Relaxed structures: PdNi2Cu2In

In PdNi2Cu2In, every Cu atom was replaced by Co, Ag or Au. Each began in the structure of PdNi2Cu2In, and the atoms and the lattice relaxed within its symmetry.

PdNi2Cu2In (P3m1), unstable to distortion according to a learned potential, relaxed in LDA (GPAW):
{"group": "P3m1", "cell": {"a": 4.101, "c": 5.147}, "sites": [["Cu", "1b", "1/3", "2/3", 0.0134], ["Cu", "1c", "2/3", "1/3", 0.1485], ["In", "1c", "2/3", "1/3", 0.6578], ["Ni", "1a", 0, 0, 0.848], ["Ni", "1b", "1/3", "2/3", 0.5018], ["Pd", "1a", 0, 0, 0.3304]]}

PdNi2Cu2In (P3m1), unstable to distortion according to a learned potential, relaxed in r2SCAN (VASP):
{"group": "P3m1", "cell": {"a": 4.169, "c": 5.243}, "sites": [["Cu", "1b", "1/3", "2/3", 0.0116], ["Cu", "1c", "2/3", "1/3", 0.1493], ["In", "1c", "2/3", "1/3", 0.6584], ["Ni", "1a", 0, 0, 0.8502], ["Ni", "1b", "1/3", "2/3", 0.4991], ["Pd", "1a", 0, 0, 0.3313]]}

PdNi2Cu2In (P3m1), unstable to distortion according to a learned potential, relaxed in r2SCAN-L (VASP):
{"group": "P3m1", "cell": {"a": 4.196, "c": 5.277}, "sites": [["Cu", "1b", "1/3", "2/3", 0.0114], ["Cu", "1c", "2/3", "1/3", 0.1485], ["In", "1c", "2/3", "1/3", 0.6578], ["Ni", "1a", 0, 0, 0.8508], ["Ni", "1b", "1/3", "2/3", 0.4995], ["Pd", "1a", 0, 0, 0.3321]]}

PdNi2Au2In (P3m1), unstable to distortion according to a learned potential, relaxed in LDA (GPAW):
{"group": "P3m1", "cell": {"a": 4.318, "c": 5.405}, "sites": [["Au", "1b", "1/3", "2/3", 0.9565], ["Au", "1c", "2/3", "1/3", 0.169], ["In", "1c", "2/3", "1/3", 0.6616], ["Ni", "1a", 0, 0, 0.8732], ["Ni", "1b", "1/3", "2/3", 0.4566], ["Pd", "1a", 0, 0, 0.3831]]}

PdNi2Au2In (P3m1), unstable to distortion according to a learned potential, relaxed in r2SCAN (VASP) (doubtful: this method may have relaxed the cell to another structure than the given one):
{"group": "P3m1", "cell": {"a": 4.362, "c": 5.53}, "sites": [["Au", "1b", "1/3", "2/3", 0.8645], ["Au", "1c", "2/3", "1/3", 0.1677], ["In", "1c", "2/3", "1/3", 0.6591], ["Ni", "1a", 0, 0, 0.9973], ["Ni", "1b", "1/3", "2/3", 0.3425], ["Pd", "1a", 0, 0, 0.469]]}

PdNi2Au2In (P3m1), unstable to distortion according to a learned potential, relaxed in r2SCAN-L (VASP):
{"group": "P3m1", "cell": {"a": 4.41, "c": 5.537}, "sites": [["Au", "1b", "1/3", "2/3", 0.9569], ["Au", "1c", "2/3", "1/3", 0.167], ["In", "1c", "2/3", "1/3", 0.6597], ["Ni", "1a", 0, 0, 0.8738], ["Ni", "1b", "1/3", "2/3", 0.4585], ["Pd", "1a", 0, 0, 0.3841]]}

PdNi2Ag2In (P3m1), held on the lattice of PdNi2Cu2In, relaxed in PBEsol (VASP):
{"group": "P3m1", "cell": {"a": 4.15, "c": 5.209}, "sites": [["Ag", "1b", "1/3", "2/3", 0.9889], ["Ag", "1c", "2/3", "1/3", 0.1622], ["In", "1c", "2/3", "1/3", 0.6597], ["Ni", "1a", 0, 0, 0.842], ["Ni", "1b", "1/3", "2/3", 0.4941], ["Pd", "1a", 0, 0, 0.3532]]}
